Hexagonal Ti2NbRuN4 from first principles

This crystal was modelled from Ti2MoRuN4 (P-6m2; itself made from MoN by substitution) by replacing Mo by Zr, then replacing Zr by Nb.

How was it computed?
Our DFT code relaxed the cell in r2SCAN, with our DFT code's soft PAW datasets, plane waves to 500 eV, Gaussian smearing of 0.1 eV. A copy was also relaxed with the hybrid HSE06 (our DFT code) and PBEsol (our DFT code).

Computing times, on virtual CPUs of a shared AMD EPYC server
Method | k-points | One run
r2SCAN (our DFT code) | 14×14×3 | 37 s on 1 CPU
r2SCAN (GPAW) | 14×14×3 | not given
PBEsol (our DFT code) | 14×14×3 | 21 s on 1 CPU
r2SCAN+D3(BJ)-ATM (our DFT code) | 14×14×3 | 23 s on 1 CPU
MS-PBEl (VASP) | 14×14×3 | not given
HSE03 (our DFT code) | 11×11×3 | 39 s on 4 CPUs
HSE06 (our DFT code) | 11×11×3 | 42 s on 4 CPUs
One run is the wall time to compute the 8-atom cell from scratch, at fixed geometry with those k-points, plus any analysis of its bands, orbitals and charges, which differs between methods.

A machine-learned potential finds that this structure, once disturbed, distorts and gains at least 132 meV per atom. HSE06 tends to make a metal's bands too wide and its moments too large, so a GGA is often nearer to measurement. The density of states is a broadened average over interpolated bands, and can be 20% or more from the value at the Fermi level itself.

Where are the atoms?
The crystal is hexagonal (P-6m2). Its primitive cell in JSON:
{"lattice_angstrom": [[2.924, 0.0, 0.0], [-1.462, 2.5323, 0.0], [0.0, 0.0, 10.9324]], "species": ["N", "N", "N", "N", "Ti", "Ti", "Nb", "Ru"], "fractional": [[0.3333, 0.6667, 0.129], [0.6667, 0.3333, 0.3592], [0.6667, 0.3333, 0.6408], [0.3333, 0.6667, 0.871], [0.0, 0.0, 0.2549], [0.0, 0.0, 0.7451], [0.0, 0.0, 0.0], [0.0, 0.0, 0.5]]}

What is known of its stability?
At 0 K, PBEsol finds it unstable, with imaginary vibration at the zone centre (down to 154i cm⁻¹).

What does the calculation predict?
Method | Formation energy (eV/atom) | Volume per atom (Å³) | Density of states at E_F (states/eV per atom)
r2SCAN | −0.981 | 10.12 | 0.50
HSE06 | −0.848 | 9.92 | 0.35
PBEsol | −0.991 | 9.88 | 0.45

It has no band gap in r2SCAN, and the states at the Fermi level are mainly Ru d and Ti d. It has none in HSE03 or HSE06 either.